Trigonal KY2FeO6 from first principles

This crystal was modelled from LiLa2FeO6 (R-3) by replacing Li by K, then replacing La by Y.

Method
Our DFT code relaxed the cell in PBEsol, with our DFT code's soft PAW datasets, plane waves to 420 eV, Gaussian smearing of 0.02 eV. That geometry also served for the hybrid HSE06 (VASP) and PBEsol+SOC (VASP). A copy was also relaxed with the machine-learned potential CHGNet 0.3.0+D3(BJ).

Computing times, on virtual CPUs of a shared Intel Xeon server
Method | k-points | One run
PBEsol (our DFT code) | 5×5×5 | 1.8 min on 1 CPU
PBEsol+SOC (VASP) | 5×5×5 | not given
r2SCAN (our DFT code) | 5×5×5 | 94 s on 2 CPUs
TPSSh (VASP) | 3×3×3 | not given
HSE06 (VASP) | 3×3×3 | not given
CHGNet 0.3.0+D3(BJ) | n/a | under 1 s on 1 CPU
PBEsol+DMFT (w2dynamics) | 8×8×8 | not given
One run is the wall time to compute the 10-atom cell from scratch, at fixed geometry with those k-points, plus any analysis of its bands, orbitals and charges, which differs between methods. DMFT's k-points and times are for primitive cells, which can have fewer atoms, and one run covers its bands and all the iterations of its loop.

Bulk KY2FeO6 was computed with parallel spins. At its relaxed geometry under PBEsol, the lower of two antiparallel starts ends within 15 meV per magnetic atom, so the true order is left open.

Structure
The crystal is trigonal, R-3 (No. 148, hexagonal axes), with a = 5.886 Å, c = 13.761 Å. Its sites are K 3a (0, 0, 0); O 18f (0.0980, 0.3999, 0.2473); Fe 3b (0, 0, 1/2); Y 6c (0, 0, 0.2896). K has 6 O at 2.65 Å; Y has 6 O at 2.20 to 2.32 Å; Fe has 6 O at 1.85 Å.

Properties
Property | Method and value
Band gap (eV) | PBEsol gives 0.93, HSE06 gives 2.71, PBEsol+SOC gives 0.84
Formation energy (eV/atom) | PBEsol gives −2.376
Spin moment per atom (μB) | PBEsol gives 0.30, HSE06 gives 0.30, PBEsol+SOC gives 0.30
Volume per atom (Å³) | PBEsol gives 13.76, CHGNet 0.3.0+D3(BJ) gives 14.10
Bulk modulus (GPa) | PBEsol gives 68, CHGNet 0.3.0+D3(BJ) gives 70
Shear modulus (GPa) | PBEsol gives 41, CHGNet 0.3.0+D3(BJ) gives 27

In PBEsol the valence edge is mainly O p; the conduction edge is mainly Fe d. In VASP, PBEsol gives a band gap of 0.84 eV. Dynamical mean-field theory (PBEsol+DMFT in w2dynamics; U = 7.2 eV and J = 0.82 eV on Fe d; a static U of 8 eV on O p) describes the paramagnet at 600 K. Such results depend on U and J, and a gap is typically 0.6 eV off. The paramagnet is an insulator, whose states are 14% Fe d just below the gap and 83% just above. It has a gap of about 2.0 eV and unscreened d moments of up to 2.9 μB.

Stability
At 0 K, PBEsol finds no imaginary vibration at the zone centre.